Relaxed structures: PbTiO3

Biaxial strain was applied to PbTiO3 in the (100) plane. Positive strain is tensile. The atoms and the rest of the lattice relaxed, so that the only stress is the imposed one.

PbTiO3 (P4mm), -1.5% biaxial strain in the (100) plane, relaxed in PBEsol (GPAW):
{"group": "Pmm2", "cell": {"a": 3.816, "b": 3.917, "c": 4.147}, "sites": [["O", "1b", 0, 0.5, 0.5075], ["O", "1c", 0.5, 0, 0.4992], ["O", "1d", 0.5, 0.5, 0.9933], ["Pb", "1a", 0, 0, 0.8868], ["Ti", "1d", 0.5, 0.5, 0.423]]}

PbTiO3 (P4mm), -0.75% biaxial strain in the (100) plane, relaxed in PBEsol (GPAW):
{"group": "Pmm2", "cell": {"a": 3.845, "b": 3.896, "c": 4.178}, "sites": [["O", "1b", 0, 0.5, 0.5065], ["O", "1c", 0.5, 0, 0.5024], ["O", "1d", 0.5, 0.5, 0.9962], ["Pb", "1a", 0, 0, 0.8831], ["Ti", "1d", 0.5, 0.5, 0.4216]]}

PbTiO3 (P4mm), +0.75% biaxial strain in the (100) plane, relaxed in PBEsol (GPAW):
{"group": "Pmm2", "cell": {"a": 3.853, "b": 3.903, "c": 4.241}, "sites": [["O", "1b", 0, 0.5, 0.4913], ["O", "1c", 0.5, 0, 0.4953], ["O", "1d", 0.5, 0.5, 0.998], ["Pb", "1a", 0, 0, 0.1245], ["Ti", "1d", 0.5, 0.5, 0.5812]]}

PbTiO3 (P4mm), +1.5% biaxial strain in the (100) plane, relaxed in PBEsol (GPAW):
{"group": "Pmm2", "cell": {"a": 3.833, "b": 3.932, "c": 4.273}, "sites": [["O", "1b", 0, 0.5, 0.4883], ["O", "1c", 0.5, 0, 0.4962], ["O", "1d", 0.5, 0.5, 0.9951], ["Pb", "1a", 0, 0, 0.1281], ["Ti", "1d", 0.5, 0.5, 0.5825]]}

PbTiO3 (P4mm), +1.5% biaxial strain in the (100) plane, other dimensions held, relaxed in PBEsol (GPAW):
{"group": "Pmm2", "cell": {"a": 3.874, "b": 3.932, "c": 4.273}, "sites": [["O", "1b", 0, 0.5, 0.49], ["O", "1c", 0.5, 0, 0.4942], ["O", "1d", 0.5, 0.5, 0.9936], ["Pb", "1a", 0, 0, 0.1308], ["Ti", "1d", 0.5, 0.5, 0.5817]]}
